Computed properties of Pt3Au2CuSn6 (P-3m1)

Pt3Au2CuSn6 was modelled from Pd3Au2CuSn6 (P-3m1; itself made from PdAuSn2 by substitution) by replacing Pd by Pt.

We optimised the atoms and lattice with plane-wave PBE in VASP, keeping the symmetry. For comparison we relaxed it with the machine-learned potential PET-OMat-S and rSCAN (VASP).

Computing times, on virtual CPUs of a shared server
Method | k-points | One run
PBE (VASP) | 9×9×2 | 2.5 min on 4 CPUs
rSCAN (VASP) | 9×9×2 | 3.5 min on 16 CPUs
PET-OMat-S | n/a | under 1 s on 1 CPU
One run is the wall time to compute the 12-atom cell from scratch, at fixed geometry with those k-points, plus any analysis of its bands, orbitals and charges, which differs between methods.

The density of states is a broadened average over interpolated bands, and can be 20% or more from the value at the Fermi level itself.

data_Pt3Au2CuSn6
_symmetry_space_group_name_H-M 'P-3m1'
_symmetry_Int_Tables_number 164
_cell_length_a 4.238
_cell_length_b 4.238
_cell_length_c 16.637
_cell_angle_alpha 90
_cell_angle_beta 90
_cell_angle_gamma 120
loop_
_atom_site_label
_atom_site_fract_x
_atom_site_fract_y
_atom_site_fract_z
Cu1 0 0 0
Pt1 0 0 0.1576
Pt2 0 0 0.5
Sn1 0.6667 0.3333 0.0794
Sn2 0.3333 0.6667 0.2362
Sn3 0.6667 0.3333 0.4217
Au1 0 0 0.3291

At 0 K, PET-OMat-S finds no imaginary vibration in a supercell of 48 atoms.

Formation energy (eV/atom): PBE gives −0.350, PET-OMat-S gives −0.361
Volume per atom (Å³): PBE gives 21.57, PET-OMat-S gives 21.50, rSCAN gives 20.81
Bulk modulus (GPa): PET-OMat-S gives 91
Density of states within 0.4 eV of E_F (states/eV per atom): PBE gives 0.44, rSCAN gives 0.38

It has no band gap in PBE.